Relaxed structures: PdNiGeSi

One point defect at a time was put into PdNiGeSi: Ni vacancy; Ge vacancy. The perfect cell has 32 atoms. Its lattice was held, and the atoms relaxed.

PdNiGeSi (P21/m), relaxed in PBEsol:
{"group": "P2_1/m", "cell": {"a": 5.411, "b": 3.428, "c": 5.989, "beta": 90.35}, "sites": [["Ge", "2e", 0.2905, 0.75, 0.9206], ["Ni", "2e", 0.0032, 0.25, 0.7935], ["Pd", "2e", 0.4921, 0.75, 0.3135], ["Si", "2e", 0.1664, 0.25, 0.4227]]}

A neutral Ni vacancy in PdNiGeSi (P21/m), 32-atom cell, relaxed in PBEsol:
31
Lattice="-5.3922 0 -5.9721 5.4289 0 -6.0055 -5.4105 -6.856 0.0167" pbc="T T T"
Ge -1.599 -2.57 -11.492
Ni 0.01 -0.902 -10.747
Pd -2.7 -4.363 -10.102
Si -4.493 -5.999 -9.418
Si -6.285 -4.379 -8.485
Si -0.863 -4.244 -8.506
Si -0.874 -0.763 -8.501
Pd -2.638 -2.596 -7.857
Pd -8.035 -5.999 -7.81
Pd -2.637 -5.999 -7.828
Ni -5.382 -2.66 -7.197
Ni 0.028 -2.482 -7.214
Ge -3.896 -4.363 -6.48
Ge 1.573 -4.264 -6.473
Ge -3.837 -0.878 -6.456
Ge 1.514 -0.779 -6.497
Ge -6.76 -5.999 -5.601
Ge -1.515 -5.999 -5.518
Ge -1.617 -2.572 -5.504
Ni -0.008 -4.24 -4.758
Ni -5.414 -4.205 -4.706
Ni -0.003 -0.937 -4.723
Pd -2.739 -4.322 -4.099
Pd -2.718 -0.779 -4.113
Pd 2.671 -0.82 -4.115
Si -4.52 -5.999 -3.472
Si 0.939 -2.602 -3.436
Si -4.471 -2.54 -3.42
Si -0.881 -0.898 -2.517
Pd -2.656 -2.546 -1.868
Ni -5.378 -5.999 -1.259

A neutral Ge vacancy in PdNiGeSi (P21/m), 32-atom cell, relaxed in PBEsol:
31
Lattice="-5.3922 0 -5.9721 5.4289 0 -6.0055 -5.4105 -6.856 0.0167" pbc="T T T"
Ni 0.01 -0.878 -10.746
Pd -2.747 -4.359 -10.102
Si -4.486 -5.999 -9.417
Si -0.882 -4.303 -8.555
Si -6.31 -4.282 -8.468
Si -0.9 -0.859 -8.485
Pd -8.088 -5.999 -7.872
Pd -2.643 -2.6 -7.857
Pd -2.611 -5.999 -7.85
Ni -5.39 -5.999 -7.241
Ni 0.049 -2.605 -7.212
Ni -5.362 -2.537 -7.195
Ge 1.569 -0.833 -6.462
Ge -3.841 -4.309 -6.446
Ge -3.744 -0.811 -6.422
Ge -1.55 -5.999 -5.507
Ge -6.99 -2.636 -5.482
Ge -1.579 -2.506 -5.498
Ni -0.008 -4.264 -4.757
Ni -5.402 -4.246 -4.714
Ni 0.008 -0.896 -4.731
Pd -2.717 -4.264 -4.113
Pd 2.693 -0.878 -4.13
Pd -2.766 -0.783 -4.113
Si -4.511 -5.999 -3.504
Si 0.931 -2.583 -3.462
Si -4.479 -2.559 -3.445
Si -0.9 -0.839 -2.566
Pd -2.661 -2.542 -1.868
Ni -5.376 -5.999 -1.225
Ge -3.763 -4.331 -0.433
